Relaxed structures: B2NP

In B2NP, every B atom was replaced by Al or Ga. Each began in the structure of B2NP, and the atoms and the lattice relaxed within its symmetry.

B2NP (P-6m2), unstable to distortion according to a learned potential, relaxed in PBE+D3(BJ) (ABINIT):
{"group": "P-6m2", "cell": {"a": 2.909, "c": 6.629}, "sites": [["B", "1e", "2/3", "1/3", 0], ["B", "1f", "2/3", "1/3", 0.5], ["N", "1b", 0, 0, 0.5], ["P", "1c", "1/3", "2/3", 0]]}

Ga2NP (P-6m2), unstable to distortion according to a learned potential, relaxed in PBE+D3(BJ) (ABINIT):
{"group": "P-6m2", "cell": {"a": 3.627, "c": 6.892}, "sites": [["Ga", "1e", "2/3", "1/3", 0], ["Ga", "1f", "2/3", "1/3", 0.5], ["N", "1b", 0, 0, 0.5], ["P", "1c", "1/3", "2/3", 0]]}
